Monoclinic Ti4Ni4GeSi3 from first principles

The starting structure is that of TiNiSi (Pnma), with 1/4 of the Si replaced by Ge in one ordered arrangement.

We optimised the atoms and lattice with plane-wave PBEsol in VASP, keeping the symmetry. We then ran r2SCAN (GPAW) on the result. For comparison we relaxed it with the machine-learned potential MACE-MPA-0.

Computing times, on virtual CPUs of a shared server
Method | k-points | One run
PBEsol (VASP) | 5×9×5 | not given
r2SCAN (GPAW) | 5×9×5 | 8.3 min on 8 CPUs
MACE-MPA-0 | n/a | under 1 s on 1 CPU
One run is the wall time to compute the 12-atom cell from scratch, at fixed geometry with those k-points, plus any analysis of its bands, orbitals and charges, which differs between methods.

The density of states is a broadened average over interpolated bands, and can be 20% or more from the value at the Fermi level itself. The properties listed below are for a state with no moment on Ni.

The crystal is monoclinic (Pm). Its primitive cell in POSCAR format:
Ti4Ni4GeSi3
1.0
6.1187 0 0.0142
0 3.6452 0
0.0161 0 6.9862
Si Ti Ni Ge
3 4 4 1
Direct
0.235 0.5 0.3791
0.7652 0 0.6208
0.2642 0 0.8773
0.9781 0.5 0.8158
0.0276 0 0.1836
0.4766 0.5 0.681
0.5211 0 0.3194
0.8632 0.5 0.4464
0.1413 0 0.5602
0.353 0.5 0.0593
0.6363 0 0.9334
0.7383 0.5 0.1236

Property | Method and value
Formation energy (eV/atom) | PBEsol gives −0.872, MACE-MPA-0 gives −0.805
Volume per atom (Å³) | PBEsol gives 12.98, MACE-MPA-0 gives 13.48
Bulk modulus (GPa) | MACE-MPA-0 gives 160
Density of states within 0.4 eV of E_F (states/eV per atom) | PBEsol gives 0.54, r2SCAN gives 0.47

It has no band gap in PBEsol, and the states at the Fermi level are mainly Ti d and Ni d.

At 0 K, MACE-MPA-0 finds no imaginary vibration in a supercell of 48 atoms.